Tetragonal Ta4CoFe3 from first principles

Ta4CoFe3 was derived from Ta4CrFe3 (P4/mmm) by rearranging the Cr and Fe atoms into a pattern of space group I4/mmm, then replacing Cr by Co.

How was it computed?
PBEsol: plane-wave DFT (VASP), gave the structure
MACE-MPA-0: machine-learned potential, relaxed for itself

Computing times, on virtual CPUs of a shared AMD EPYC server
Method | k-points | One run
PBEsol (VASP) | 7×7×7 | not given
MACE-MPA-0 | n/a | under 1 s on 1 CPU
PBEsol+DMFT (w2dynamics) | 8×8×8 | 20 min on 16 CPUs
One run is the wall time to compute the 16-atom cell from scratch, at fixed geometry with those k-points, plus any analysis of its bands, orbitals and charges, which differs between methods. DMFT's k-points and times are for primitive cells, which can have fewer atoms, and one run covers its bands and all the iterations of its loop.

The density of states is a broadened average over interpolated bands, and can be 20% or more from the value at the Fermi level itself. Bulk Ta4CoFe3 was computed with parallel spins. At its relaxed geometry under PBEsol, one antiparallel start ends about 50 meV per magnetic atom higher, and no other order was tried.

Where are the atoms?
The crystal is tetragonal, I4/mmm (No. 139), with a = 4.287 Å, c = 24.207 Å. Its sites are Co 4e (0, 0, 0.4377); Fe 4e (0, 0, 0.0629), 4e (0, 0, 0.3131), 4e (0, 0, 0.1880); Ta 4c (0, 1/2, 0), 8g (0, 1/2, 0.1256), 4d (0, 1/2, 1/4).

What does the calculation predict?
Property | PBEsol | MACE-MPA-0
Formation energy (eV/atom) | −0.164 | −0.143
Spin moment per atom (μB) | 0.53 | n/a
Volume per atom (Å³) | 13.91 | 14.27
Bulk modulus (GPa) | n/a | 211
Density of states within 0.4 eV of E_F (states/eV per atom) | 0.91 | n/a

It has no band gap in PBEsol, and the states at the Fermi level are mainly Fe d and Ta d. Dynamical mean-field theory (PBEsol+DMFT in w2dynamics; U = 7.3 eV and J = 0.88 eV on Co d; U = 6.6 eV and J = 0.82 eV on Fe d) describes the paramagnet at 600 K. Such results depend on U and J. The paramagnet is a metal whose quasiparticles are damped, so its mass enhancement is rough. It has a mass enhancement of 2.2 and unscreened d moments of up to 0.9 μB.

What is known of its stability?
At 0 K, MACE-MPA-0 finds no imaginary vibration in a supercell of 64 atoms.